Relaxed structures: WMo3N4

A uniaxial stress strained WMo3N4 along [001]. Positive strain is tensile. Indices refer to the conventional cell of the ordered crystal (Imm2). On the hexagonal axes of the simpler crystal in which Mo and W aren't told apart, [001] is of the type <10-10>. The atoms and the rest of the lattice relaxed, so that the only stress is the imposed one.

WMo3N4 (Imm2), relaxed in LDA (VASP):
{"group": "Imm2", "cell": {"a": 2.836, "b": 11.298, "c": 4.911}, "sites": [["Mo", "2a", 0, 0, 0.0001], ["Mo", "4d", 0, 0.2491, 0.9999], ["N", "4d", 0, 0.1226, 0.3357], ["N", "4d", 0, 0.3757, 0.3307], ["W", "2b", 0, 0.5, 0.0008]]}

WMo3N4 (Imm2), -1.2% uniaxial strain along [001], relaxed in LDA (VASP):
{"group": "Imm2", "cell": {"a": 2.844, "b": 11.332, "c": 4.852}, "sites": [["Mo", "2a", 0, 0, 0.9996], ["Mo", "4d", 0, 0.2491, 0.9997], ["N", "4d", 0, 0.1226, 0.3358], ["N", "4d", 0, 0.3757, 0.3312], ["W", "2b", 0, 0.5, 0.0002]]}

WMo3N4 (Imm2), -2.4% uniaxial strain along [001], relaxed in LDA (VASP):
{"group": "Imm2", "cell": {"a": 2.852, "b": 11.367, "c": 4.793}, "sites": [["Mo", "2a", 0, 0, 0.001], ["Mo", "4d", 0, 0.2492, 0.0007], ["N", "4d", 0, 0.1225, 0.6638], ["N", "4d", 0, 0.3757, 0.668], ["W", "2b", 0, 0.5, 0.0004]]}

WMo3N4 (Imm2), -3.6% uniaxial strain along [001], relaxed in LDA (VASP):
{"group": "Imm2", "cell": {"a": 2.86, "b": 11.403, "c": 4.734}, "sites": [["Mo", "2a", 0, 0, 0.0017], ["Mo", "4d", 0, 0.2492, 0.0013], ["N", "4d", 0, 0.1225, 0.6634], ["N", "4d", 0, 0.3757, 0.6673], ["W", "2b", 0, 0.5, 0.001]]}

WMo3N4 (Imm2), -3.6% uniaxial strain along [001], other dimensions held, relaxed in LDA (VASP):
{"group": "Imm2", "cell": {"a": 2.836, "b": 11.298, "c": 4.734}, "sites": [["Mo", "2a", 0, 0, 0.9987], ["Mo", "4d", 0, 0.2492, 0.9987], ["N", "4d", 0, 0.1229, 0.3364], ["N", "4d", 0, 0.3756, 0.3326], ["W", "2b", 0, 0.5, 0.9992]]}
